Ga3BP4 (R3m)

The starting structure is that of GaP (F-43m), with 1/4 of the Ga replaced by B in one ordered arrangement.

Structure relaxed by PBE in the program VASP. Relaxed separately: the machine-learned potential PET-OMAD-S.

Computing times, on virtual CPUs of a shared server
Method | k-points | One run
PBE (VASP) | 8×8×8 | 4 min on 2 CPUs
LAK (VASP) | 8×8×8 | 14 min on 2 CPUs
PET-OMAD-S | n/a | under 1 s on 1 CPU
One run is the wall time to compute the 8-atom cell from scratch, at fixed geometry with those k-points, plus any analysis of its bands, orbitals and charges, which differs between methods.

The formation energy's elemental references include orthorhombic P.

The crystal is trigonal (R3m). Its primitive cell in JSON:
{"lattice_angstrom": [[-3.7324, 0.0, 0.0], [1.8662, -3.2323, 0.0], [1.8662, 1.0774, 12.2853]], "species": ["B", "P", "P", "P", "P", "Ga", "Ga", "Ga"], "fractional": [[0.496, 0.248, 0.744], [0.8622, 0.9311, 0.7934], [0.3895, 0.1947, 0.5842], [0.8806, 0.4403, 0.321], [0.3717, 0.6859, 0.0576], [0.9912, 0.9956, 0.9867], [0.0087, 0.5043, 0.513], [0.5, 0.75, 0.25]]}

Ga has 4 P at 2.32 to 2.38 Å; B has 4 P at 1.96 to 2.24 Å.

Property | Method and value
Formation energy (eV/atom) | PBE gives −0.234, PET-OMAD-S gives −0.239
Bulk modulus (GPa) | PBE gives 87, PET-OMAD-S gives 94
Shear modulus (GPa) | PBE gives 58, PET-OMAD-S gives 54

At 0 K, PBE finds no imaginary vibration at the zone centre.